Monoclinic ZrTi3Si4 from first principles

ZrTi3Si4 was modelled from ZrSi (Cmcm) by replacing 75% of the Zr by Ti in an ordered pattern.

The geometry is from r2SCAN (500 eV cutoff) under symmetry constraints. Values from the hybrid HSE06 and PBEsol follow a separate relaxation.

Computing times, on virtual CPUs of a shared AMD EPYC server
Method | k-points | One run
r2SCAN | 7×7×7 | 1.8 min on 1 CPU
PBEsol | 7×7×7 | 79 s on 1 CPU
HSE06 | 6×6×6 | 2.3 min on 2 CPUs
One run is the wall time to compute the 8-atom cell from scratch, at fixed geometry with those k-points, plus any analysis of its bands, orbitals and charges, which differs between methods.

HSE06 tends to make a metal's bands too wide and its moments too large, so a GGA is often nearer to measurement. The density of states is a broadened average over interpolated bands, and can be 20% or more from the value at the Fermi level itself.

The crystal is monoclinic (Cm). Its primitive cell in extended XYZ format, in Å:
8
Lattice="1.7973 -4.7602 0 3.591 -0.0014 3.6403 -3.591 0.0014 3.6403" pbc="T T T"
Si -1.791 -0.767 4.568
Si 1.8 -0.768 4.533
Si 3.607 -3.933 2.73
Si -0.021 -4.024 2.73
Ti 1.796 -3.396 0.915
Ti 1.796 -3.396 4.545
Ti 0.007 -1.354 6.371
Zr -0.005 -1.403 2.73

Property | Method and value
Formation energy (eV/atom) | r2SCAN gives −0.811, HSE06 gives −0.838, PBEsol gives −0.861
Volume per atom (Å³) | r2SCAN gives 15.55, HSE06 gives 15.36, PBEsol gives 15.27
Bulk modulus (GPa) | PBEsol gives 152
Density of states within 0.4 eV of E_F (states/eV per atom) | r2SCAN gives 0.42, HSE06 gives 0.31, PBEsol gives 0.44
Shear modulus (GPa) | PBEsol gives 96
Debye temperature from elasticity (K) | PBEsol gives 599

It has no band gap in r2SCAN, and the states at the Fermi level are mainly Ti d. It has none in HSE06 either.

At 0 K, r2SCAN finds no imaginary vibration at the zone centre. Its r2SCAN energy of mixing from ZrSi and TiSi in the Cmcm structure is +35 meV/atom.